Crystal record: CaScP (P4/nmm)

This crystal was modelled from CaZrP (P4/nmm) by replacing Zr by Sc.

How was it computed?
Structure relaxed by r2SCAN in our DFT code. Relaxed separately: PBEsol (our DFT code).

Computing times, on virtual CPUs of a shared Intel Xeon server
Method | k-points | One run
r2SCAN (our DFT code) | 9×9×5 | 61 s on 1 CPU
PBEsol (our DFT code) | 9×9×5 | 38 s on 1 CPU
r2SCAN+rVV10 (VASP) | 9×9×5 | not given
OFR2 (VASP) | 9×9×5 | not given
HSE06 (our DFT code) | 7×7×4 | 2.4 min on 2 CPUs
One run is the wall time to compute the 6-atom cell from scratch, at fixed geometry with those k-points, plus any analysis of its bands, orbitals and charges, which differs between methods.

The formation energy's elemental references include orthorhombic P. The plasma energy is the unscreened one, from the bands' slopes on the Fermi surface, which was sampled on a fine grid of its own, and not on the k-mesh. It is not the plasmon's energy, which is shifted by transitions between bands. Among metals that have been measured, Drude fits to optical data mostly come within 10% of such values for simple and noble metals. They are up to about 40% lower for transition metals and their compounds, and lower still for strongly correlated ones. The mean over directions is a root mean square. The resistivity is only the part that phonons cause in a perfect, ordered crystal, by the Boltzmann equation with harmonic phonons and no thermal expansion. In tests, half of 74 compounds measured 1.1 to 2 times r2SCAN's value, or 1.2 to 2.1 times PBEsol's, in part from their defects. A quarter measured more, carbides often several times as much, and a few about a third less than was computed. The mean over directions is the inverse of the mean conductivity, and is near a polycrystal's value.

What does the calculation predict?
Property | r2SCAN | PBEsol
Formation energy (eV/atom) | −1.075 | −0.983
Volume per atom (Å³) | 21.94 | 21.32
Resistivity from phonons at 300 K (mean over directions), in μΩ cm | n/a | 90.2
Drude plasma energy (mean over directions), in eV | 1.69 | 2.29

It has no band gap in r2SCAN, and the states at the Fermi level are mainly Sc d. It has none in HSE06 either.

What is known of its stability?
At 0 K, r2SCAN finds no imaginary vibration in a supercell of 108 atoms.

Where are the atoms?
The crystal is tetragonal (P4/nmm). Its primitive cell in fractional coordinates:
a, b, c = 4.134, 4.134, 7.703 Å; α, β, γ = 90°, 90°, 90°
P 0.5 0 0.7518
P 0 0.5 0.2482
Ca 0.5 0 0.3511
Ca 0 0.5 0.6489
Sc 0 0 0
Sc 0.5 0.5 0